Relaxed structures: NiPtBi2O8

One point defect at a time was put into NiPtBi2O8: O vacancy (next to 2 Bi and 1 Pt); Ni-on-Bi antisite. The perfect cell has 24 atoms. Its lattice was held, and the atoms relaxed.

NiPtBi2O8 (P2/m), spin-polarized, relaxed in r2SCAN:
{"group": "P2/m", "cell": {"a": 4.661, "b": 6.61, "c": 4.7, "beta": 90.53}, "sites": [["Bi", "2i", 0, 0.2456, 0], ["Ni", "1g", 0.5, 0, 0.5], ["O", "2m", 0.2159, 0, 0.8073], ["O", "2n", 0.2196, 0.5, 0.8146], ["O", "4o", 0.3033, 0.254, 0.333], ["Pt", "1h", 0.5, 0.5, 0.5]]}

NiPtBi2O8 (P2/m), spin-polarized, relaxed in r2SCAN+rVV10:
{"group": "P2/m", "cell": {"a": 4.641, "b": 6.603, "c": 4.681, "beta": 90.47}, "sites": [["Bi", "2i", 0, 0.2455, 0], ["Ni", "1g", 0.5, 0, 0.5], ["O", "2m", 0.2201, 0, 0.8106], ["O", "2n", 0.2239, 0.5, 0.8193], ["O", "4o", 0.2995, 0.2538, 0.3374], ["Pt", "1h", 0.5, 0.5, 0.5]]}

A neutral O vacancy (next to 2 Bi and 1 Pt) in NiPtBi2O8 (P2/m), 24-atom cell, spin-polarized, relaxed in r2SCAN:
23
Lattice="4.7007 0 -4.7045 0 -6.6101 0 -4.6221 0 -4.6958" pbc="T T T"
O 1.47 -4.918 -7.831
O 1.47 -1.692 -7.831
O -1.45 -4.958 -6.232
O 3.213 -4.923 -6.188
O -1.45 -1.652 -6.232
O 3.213 -1.687 -6.188
O 1.099 0 -5.705
O -3.632 -3.305 -5.591
O -3.627 0 -5.63
Bi 0.121 -4.971 -4.784
Bi 0.121 -1.639 -4.784
Bi 4.698 -4.985 -4.705
Bi 4.698 -1.625 -4.705
O -0.852 0 -3.857
O 3.672 -3.305 -3.81
O 3.696 0 -3.762
O -0.968 -3.305 -3.745
O 1.454 -4.956 -3.11
O 1.454 -1.654 -3.11
Pt -2.311 -3.305 -2.352
Ni -2.262 0 -2.402
Pt 2.335 -3.305 -2.348
Ni 2.34 0 -2.348

A neutral O vacancy (next to 2 Bi and 1 Pt) in NiPtBi2O8 (P2/m), 24-atom cell, spin-polarized, relaxed in PBEsol (doubtful):
23
Lattice="4.6449 0 -4.6656 0 -6.6091 0 -4.6704 0 -4.7601" pbc="T T T"
O 1.337 -4.926 -7.723
O 1.337 -1.683 -7.723
Pt 2.308 -3.305 -7.043
O -1.499 -4.998 -6.348
O -1.499 -1.611 -6.348
O -3.6 0 -5.667
O 1.182 0 -5.704
O -3.586 -3.305 -5.542
Bi 0.091 -4.959 -4.822
Bi 0.091 -1.65 -4.822
Bi 4.629 -4.988 -4.654
Bi 4.629 -1.621 -4.654
O 3.473 -3.305 -3.873
O -0.949 0 -3.892
O -1.044 -3.305 -3.796
O 3.548 0 -3.705
O 1.382 -4.994 -3.018
O 1.382 -1.615 -3.018
Ni -2.265 0 -2.433
Pt 2.285 -3.305 -2.321
Ni 2.291 0 -2.322
O -1.433 -4.945 -1.625
O -1.433 -1.664 -1.625

A neutral O vacancy (next to 2 Bi and 1 Pt) in NiPtBi2O8 (P2/m), 24-atom cell, spin-polarized, relaxed in r2SCAN+rVV10:
23
Lattice="4.6782 0 -4.6824 0 -6.6026 0 -4.6046 0 -4.6785" pbc="T T T"
O 1.43 -4.913 -7.767
O 1.43 -1.689 -7.767
Pt 2.368 -3.301 -7.019
O -1.42 -4.954 -6.234
O -1.42 -1.648 -6.234
O 1.127 0 -5.659
O -3.587 0 -5.577
O -3.582 -3.301 -5.523
Bi 0.128 -4.96 -4.77
Bi 0.128 -1.643 -4.77
Bi 4.671 -4.979 -4.682
Bi 4.671 -1.623 -4.682
O -0.861 0 -3.862
O -0.983 -3.301 -3.75
O 3.604 -3.301 -3.835
O 3.653 0 -3.759
O 1.413 -4.949 -3.062
O 1.413 -1.653 -3.062
Ni -2.246 0 -2.4
Pt 2.32 -3.301 -2.333
Ni 2.325 0 -2.333
O -1.446 -4.922 -1.516
O -1.446 -1.68 -1.516

A neutral Ni-on-Bi antisite in NiPtBi2O8 (P2/m), 24-atom cell, spin-polarized, relaxed in PBEsol (doubtful):
24
Lattice="4.6449 0 -4.6656 0 -6.6091 0 -4.6704 0 -4.7601" pbc="T T T"
O 1.408 -4.99 -7.834
O 1.438 -1.641 -7.811
O -1.45 -4.966 -6.318
O -1.487 -1.674 -6.313
O 1.044 -6.599 -5.672
O -3.696 -6.44 -5.661
O -3.716 -3.436 -5.64
O 1.04 -3.319 -5.566
Bi -0.013 -4.995 -4.713
Bi -0.013 -1.625 -4.713
O -1.065 -3.319 -3.86
O -1.07 -6.599 -3.753
O 3.67 -6.44 -3.764
O 3.69 -3.436 -3.786
O 1.424 -4.966 -3.108
O 1.462 -1.674 -3.113
Ni -2.335 -6.547 -2.38
Pt -2.335 -3.351 -2.38
Ni 2.322 -6.555 -2.333
Pt 2.322 -3.357 -2.333
O -1.434 -4.99 -1.592
O -1.464 -1.641 -1.615
Ni 0 -4.985 0
Bi 0 -1.591 0

A neutral Ni-on-Bi antisite in NiPtBi2O8 (P2/m), 24-atom cell, spin-polarized, relaxed in r2SCAN+rVV10:
24
Lattice="4.6782 0 -4.6824 0 -6.6026 0 -4.6046 0 -4.6785" pbc="T T T"
O 1.505 -4.958 -7.891
O 1.548 -1.672 -7.843
O -1.414 -4.945 -6.185
O -1.429 -1.677 -6.189
O 1.015 -6.599 -5.646
O -3.673 -6.48 -5.594
O -3.676 -3.384 -5.587
O 0.995 -3.316 -5.613
Bi 0.037 -4.985 -4.68
Bi 0.037 -1.628 -4.68
O 3.747 -6.48 -3.766
O 3.749 -3.384 -3.774
O -0.942 -6.599 -3.715
O -0.922 -3.316 -3.748
O 1.488 -4.945 -3.176
O 1.503 -1.677 -3.171
Ni -2.302 -6.555 -2.339
Ni 2.339 -6.571 -2.341
Pt -2.302 -3.35 -2.339
Pt 2.339 -3.337 -2.341
O -1.431 -4.958 -1.47
O -1.474 -1.672 -1.517
Ni 0 -4.961 0
Bi 0 -1.59 0
